Relaxed structures: Co2Ag2Cu

Films of Co2Ag2Cu with (11-20) faces were cut to different thicknesses. Each has the bulk's composition, and bare surfaces. The in-plane lattice was held at the bulk's, and all atoms relaxed.

Co2Ag2Cu (R3m), spin-polarized, relaxed in r2SCAN:
{"group": "R3m", "cell": {"a": 2.672, "c": 33.547}, "sites": [["Ag", "3a", 0, 0, 0.6021], ["Ag", "3a", 0, 0, 0.7982], ["Co", "3a", 0, 0, 0.2003], ["Co", "3a", 0, 0, 0.3961], ["Cu", "3a", 0, 0, 0.0034]]}

The (11-20) surface of Co2Ag2Cu (R3m), 4.0 Å film, spin-polarized, relaxed in r2SCAN:
15
Lattice="11.2886 0.0247 0 -0.6425 4.5832 0 0 0 15.6508" pbc="T T F"
Ag 8.989 0.494 6.35
Ag 4.287 1.321 6.371
Cu -0.202 2.376 6.635
Co 6.363 3.159 6.732
Co 1.544 4.159 6.771
Cu -0.012 0.121 7.825
Co 6.669 0.871 7.825
Co 1.892 1.819 7.825
Ag 8.762 2.789 7.825
Ag 3.961 3.614 7.825
Co 6.363 3.159 8.919
Co 1.544 4.159 8.88
Cu -0.202 2.376 9.015
Ag 8.989 0.494 9.301
Ag 4.287 1.321 9.28

The (11-20) surface of Co2Ag2Cu (R3m), 4.0 Å film, spin-polarized, relaxed in PBEsol:
15
Lattice="11.0239 -0.0001 0 -0.6374 4.5469 0 0 0 15.6508" pbc="T T F"
Ag 8.731 0.45 6.367
Ag 4.193 1.331 6.393
Cu -0.171 2.336 6.626
Co 6.201 3.11 6.777
Co 1.497 4.123 6.778
Cu 10.991 0.124 7.825
Co 6.506 0.868 7.825
Co 1.873 1.807 7.825
Ag 8.58 2.723 7.825
Ag 3.854 3.606 7.825
Co 6.201 3.11 8.874
Co 1.497 4.123 8.873
Cu -0.171 2.336 9.025
Ag 8.731 0.45 9.284
Ag 4.193 1.331 9.258

The (11-20) surface of Co2Ag2Cu (R3m), 5.3 Å film, spin-polarized, relaxed in r2SCAN:
20
Lattice="11.2886 0.0247 0 -0.6425 4.5832 0 0 0 16.9762" pbc="T T F"
Ag 8.979 0.495 6.328
Ag 4.294 1.331 6.34
Cu -0.18 2.368 6.743
Co 6.315 3.184 6.816
Co 1.55 4.16 6.881
Ag 8.738 2.792 7.71
Ag 3.952 3.628 7.737
Cu 0.01 0.099 7.76
Co 6.7 0.893 7.829
Co 1.905 1.774 7.835
Co 6.379 3.184 9.147
Co 1.583 4.066 9.141
Ag 4.273 1.337 9.239
Cu -0.311 2.39 9.216
Ag 9.059 0.5 9.266
Co 1.872 1.868 10.096
Cu 0.141 0.076 10.233
Co 6.637 0.892 10.161
Ag 8.658 2.787 10.648
Ag 3.973 3.622 10.636

The (11-20) surface of Co2Ag2Cu (R3m), 5.3 Å film, spin-polarized, relaxed in PBEsol:
20
Lattice="11.0239 -0.0001 0 -0.6374 4.5469 0 0 0 16.9762" pbc="T T F"
Ag 8.751 0.427 6.343
Ag 4.183 1.342 6.365
Cu -0.177 2.353 6.724
Co 6.188 3.125 6.917
Co 1.509 4.125 6.915
Ag 8.536 2.696 7.736
Ag 3.857 3.616 7.745
Cu 0.005 0.113 7.768
Co 6.503 0.878 7.808
Co 1.872 1.785 7.826
Ag 8.855 0.423 9.241
Ag 4.175 1.342 9.231
Cu -0.314 2.387 9.209
Co 6.184 3.151 9.168
Co 1.553 4.059 9.15
Co 6.507 0.852 10.059
Co 1.828 1.852 10.061
Cu 0.142 0.08 10.252
Ag 8.433 2.7 10.633
Ag 3.864 3.615 10.611

The (11-20) surface of Co2Ag2Cu (R3m), 6.6 Å film, spin-polarized, relaxed in r2SCAN:
25
Lattice="11.2886 0.0247 0 -0.6425 4.5832 0 0 0 18.3016" pbc="T T F"
Ag 9.016 0.482 6.271
Ag 4.273 1.366 6.29
Cu -0.154 2.313 6.727
Co 6.291 3.208 6.841
Co 1.507 4.169 6.867
Ag 8.744 2.776 7.658
Ag 3.918 3.662 7.7
Cu 0.022 0.07 7.859
Co 6.702 0.911 7.882
Co 1.926 1.8 7.915
Ag 9.021 0.482 9.151
Ag 4.326 1.374 9.151
Cu -0.255 2.327 9.151
Co 6.377 3.183 9.151
Co 1.536 4.074 9.151
Cu 0.022 0.07 10.443
Co 6.702 0.911 10.419
Co 1.926 1.8 10.387
Ag 8.744 2.776 10.644
Ag 3.918 3.662 10.602
Co 1.507 4.169 11.435
Co 6.291 3.208 11.461
Cu -0.154 2.313 11.575
Ag 9.016 0.482 12.03
Ag 4.273 1.366 12.012

The (11-20) surface of Co2Ag2Cu (R3m), 6.6 Å film, spin-polarized, relaxed in PBEsol:
25
Lattice="11.0239 -0.0001 0 -0.6374 4.5469 0 0 0 18.3016" pbc="T T F"
Ag 8.736 0.416 6.305
Ag 4.179 1.35 6.333
Cu -0.13 2.326 6.704
Co 6.192 3.117 6.916
Co 1.487 4.161 6.923
Ag 8.568 2.69 7.695
Ag 3.844 3.621 7.702
Cu 0 0.105 7.851
Co 6.494 0.876 7.907
Co 1.869 1.81 7.941
Ag 8.776 0.405 9.151
Ag 4.192 1.347 9.151
Cu -0.241 2.362 9.151
Co 6.187 3.132 9.151
Co 1.518 4.095 9.151
Co 6.494 0.876 10.394
Co 1.869 1.81 10.361
Cu 0 0.105 10.451
Ag 8.568 2.69 10.607
Ag 3.844 3.621 10.6
Co 6.192 3.117 11.385
Co 1.487 4.161 11.379
Cu -0.13 2.326 11.598
Ag 8.736 0.416 11.997
Ag 4.179 1.35 11.969

The (11-20) surface of Co2Ag2Cu (R3m), 8.0 Å film, spin-polarized, relaxed in r2SCAN:
30
Lattice="11.2886 0.0247 0 -0.6425 4.5832 0 0 0 19.627" pbc="T T F"
Ag 8.998 0.471 6.257
Ag 4.273 1.345 6.255
Cu -0.137 2.33 6.754
Co 6.32 3.199 6.911
Co 1.526 4.189 6.95
Ag 8.766 2.768 7.627
Ag 3.935 3.64 7.658
Cu 0.024 0.083 7.871
Co 6.706 0.922 7.919
Co 1.898 1.836 7.982
Ag 9.022 0.467 9.113
Ag 4.289 1.342 9.102
Cu -0.268 2.353 9.206
Co 6.329 3.194 9.226
Co 1.552 4.093 9.232
Cu 0.054 0.061 10.421
Co 6.65 0.902 10.401
Co 1.873 1.801 10.395
Ag 8.701 2.758 10.515
Ag 3.968 3.633 10.525
Co 1.577 4.128 11.646
Co 6.385 3.213 11.708
Cu -0.297 2.375 11.756
Ag 9.088 0.476 12
Ag 4.256 1.348 11.969
Co 6.642 0.908 12.716
Co 1.848 1.897 12.677
Cu 0.184 0.039 12.873
Ag 8.677 2.762 13.37
Ag 3.952 3.637 13.372

The (11-20) surface of Co2Ag2Cu (R3m), 8.0 Å film, spin-polarized, relaxed in PBEsol:
30
Lattice="11.0239 -0.0001 0 -0.6374 4.5469 0 0 0 19.627" pbc="T T F"
Ag 8.742 0.4 6.286
Ag 4.193 1.35 6.317
Cu -0.105 2.348 6.733
Co 6.21 3.124 7.007
Co 1.493 4.194 7.005
Ag 8.592 2.676 7.659
Ag 3.846 3.615 7.68
Cu -0.004 0.119 7.858
Co 6.495 0.882 7.886
Co 1.86 1.827 7.964
Ag 8.774 0.39 9.113
Ag 4.174 1.335 9.108
Cu -0.26 2.356 9.203
Co 1.513 4.086 9.242
Co 6.16 3.127 9.258
Cu 0.059 0.083 10.424
Co 6.479 0.853 10.369
Co 1.831 1.813 10.385
Ag 8.455 2.663 10.514
Ag 3.855 3.608 10.519
Co 6.176 3.155 11.741
Co 1.541 4.101 11.663
Cu -0.323 2.393 11.769
Ag 4.164 1.342 11.947
Ag 8.911 0.402 11.968
Co 6.528 0.851 12.62
Co 1.811 1.92 12.622
Cu 0.214 0.074 12.894
Ag 8.423 2.673 13.341
Ag 3.874 3.623 13.31
